In4HgTe3 (P2/c)

The starting structure is a calculated one from the Alexandria database (agm006041979).

The geometry is from r2SCAN (our DFT code, 500 eV cutoff) under symmetry constraints. Single-point runs followed with the hybrid HISS (our DFT code). Values from PBEsol (our DFT code) and the machine-learned potential PET-OMAD-S follow a separate relaxation.

Computing times, on virtual CPUs of a shared AMD EPYC server
Method | k-points | One run
r2SCAN (our DFT code) | 4×4×4 | 1.9 min on 2 CPUs
r2SCAN (VASP) | 4×4×4 | not given
PBEsol (our DFT code) | 4×4×4 | 77 s on 2 CPUs
r2SCAN+D3(BJ)-ATM (our DFT code) | 4×4×4 | 79 s on 2 CPUs
HISS (our DFT code) | 4×4×4 | 2.8 min on 8 CPUs
HSE06 (our DFT code) | 4×4×4 | 2.4 min on 8 CPUs
PET-OMAD-S | n/a | under 1 s on 1 CPU
One run is the wall time to compute the 16-atom cell from scratch, at fixed geometry with those k-points, plus any analysis of its bands, orbitals and charges, which differs between methods.

HISS tends to make a metal's bands too wide and its moments too large, so a GGA is often nearer to measurement. HISS is a doubly range-separated hybrid on PBE, with exact exchange only at middle range. The density of states is a broadened average over interpolated bands, and can be 20% or more from the value at the Fermi level itself.

The crystal is monoclinic, P2/c (No. 13), with a = 7.673 Å, b = 8.799 Å, c = 7.540 Å, β = 109.1°. Its sites are In 4g (0.246, 0.119, 0.000), 4g (0.245, 0.374, 0.496); Te 2e (0, 0.628, 1/4), 2f (1/2, 0.374, 1/4), 2f (1/2, 0.132, 3/4); Hg 2e (0, 0.131, 1/4).

Formation energy (eV/atom): r2SCAN gives −0.300, PBEsol gives −0.216, PET-OMAD-S gives −0.215
Volume per atom (Å³): r2SCAN gives 30.06, PBEsol gives 28.81, PET-OMAD-S gives 28.60
Bulk modulus (GPa): PBEsol gives 40, PET-OMAD-S gives 41
Density of states within 0.4 eV of E_F (states/eV per atom): r2SCAN gives 0.33, PBEsol gives 0.36, HISS gives 0.28
Shear modulus (GPa): PBEsol gives 12, PET-OMAD-S gives 13
Debye temperature from elasticity (K): PBEsol gives 137, PET-OMAD-S gives 146
Highest phonon at Γ (cm⁻¹): PBEsol gives 119, PET-OMAD-S gives 121

It has no band gap in r2SCAN, and the states at the Fermi level are mainly Te p and In s. It has none in HISS or HSE06 either.

At 0 K, PBEsol finds no imaginary vibration at the zone centre.